Computed properties of GdYPt2Sb2 (R3m)

GdYPt2Sb2 was derived from GdYPt2Bi2 (R3m; itself made from YPtBi by substitution) by replacing Bi by Sb.

Method
PBEsol: plane-wave DFT (VASP), gave the structure
HSE06: hybrid DFT (VASP), at the PBEsol geometry
PET-OMat-S: machine-learned potential, relaxed for itself

Computing times, on virtual CPUs of a shared Intel Xeon server
Method | k-points | One run
PBEsol (VASP) | 9×9×9 | 7.2 min on 16 CPUs
LAK (VASP) | 9×9×9 | 18 min on 6 CPUs
HSE06 (VASP) | 5×5×5 | 54 min on 16 CPUs
PET-OMat-S | n/a | under 1 s on 1 CPU
One run is the wall time to compute the 6-atom cell from scratch, at fixed geometry with those k-points, plus any analysis of its bands, orbitals and charges, which differs between methods.

Spin-orbit coupling is left out of the properties listed below, though the crystal holds Pt. PBEsol: Without U the 4f levels lie too near the Fermi level. HSE06: An open 4f shell can settle in one of several states. The spins were started parallel, and another order may lie lower.

Structure
The crystal is trigonal (R3m). Its primitive cell in JSON:
{"lattice_angstrom": [[2.3153, -4.0102, 0.0], [-2.3153, -4.0102, 0.0], [0.0, 2.6735, -7.563]], "species": ["Y", "Gd", "Pt", "Pt", "Sb", "Sb"], "fractional": [[0.25, 0.25, 0.75], [0.75, 0.75, 0.25], [0.3745, 0.3745, 0.1234], [0.8755, 0.8755, 0.6265], [0.9997, 0.9997, 0.9991], [0.5004, 0.5004, 0.5011]]}

Stability
At 0 K, PET-OMat-S finds no imaginary vibration in a supercell of 48 atoms.

Properties
Property | Method and value
Band gap (eV) | PBEsol gives 0.18, HSE06 gives 0.82
Formation energy (eV/atom) | PBEsol gives −1.219, PET-OMat-S gives −1.187
Spin moment per atom (μB) | PBEsol gives 1.17, HSE06 gives 1.17
Volume per atom (Å³) | PBEsol gives 23.41, PET-OMat-S gives 24.44
Bulk modulus (GPa) | PET-OMat-S gives 97

The PBEsol gap is so narrow that the bands may be crossed or inverted.